La2CoCuGe2 (P-6m2)

This crystal was built from La2NiCuGe2 (P-6m2) by replacing Ni by Co.

How was it computed?
VASP relaxed the cell in PBEsol, with PBE PAW potentials (Co, Cu, Ge_d, La), a 500 eV cutoff, Gaussian smearing of 0.1 eV. A copy was also relaxed with the machine-learned potential PET-OMat-S and r2SCAN (VASP).

Computing times, on virtual CPUs of a shared AMD EPYC server
Method | k-points | One run
PBEsol (VASP) | 11×11×5 | not given
r2SCAN (VASP) | 11×11×5 | not given
PET-OMat-S | n/a | under 1 s on 1 CPU
PBEsol+DMFT (w2dynamics) | 12×12×6 | 6.1 min on 8 CPUs
One run is the wall time to compute the 6-atom cell from scratch, at fixed geometry with those k-points, plus any analysis of its bands, orbitals and charges, which differs between methods. DMFT's k-points and times are for primitive cells, which can have fewer atoms, and one run covers its bands and all the iterations of its loop.

The properties listed below are for a state with no moment on Co. The density of states is a broadened average over interpolated bands, and can be 20% or more from the value at the Fermi level itself.

What does the calculation predict?
Property | PBEsol | PET-OMat-S | r2SCAN
Formation energy (eV/atom) | −0.601 | −0.599 | −0.612
Volume per atom (Å³) | 20.82 | 21.67 | 21.52
Bulk modulus (GPa) | n/a | 78 | n/a
Density of states at E_F (states/eV per atom) | 0.92 | n/a | 0.81

It has no band gap in PBEsol. Dynamical mean-field theory (PBEsol+DMFT in w2dynamics; U = 7.3 eV and J = 0.88 eV on Co d; no 4f states) describes the paramagnet at 600 K. Such results depend on U and J. The paramagnet is a Fermi liquid. It has a mass enhancement of 1.3 and no large unscreened d moment.

What is known of its stability?
At 0 K, PET-OMat-S finds no imaginary vibration in a supercell of 24 atoms.

Where are the atoms?
{"space_group": "P-6m2 (No. 187)", "abc_angstrom": [4.112, 4.112, 8.531], "angles": [90, 90, 120], "sites": [["Co", "1c", 0.3333, 0.6667, 0], ["Cu", "1f", 0.6667, 0.3333, 0.5], ["Ge", "1d", 0.3333, 0.6667, 0.5], ["Ge", "1e", 0.6667, 0.3333, 0], ["La", "2g", 0, 0, 0.2409]]}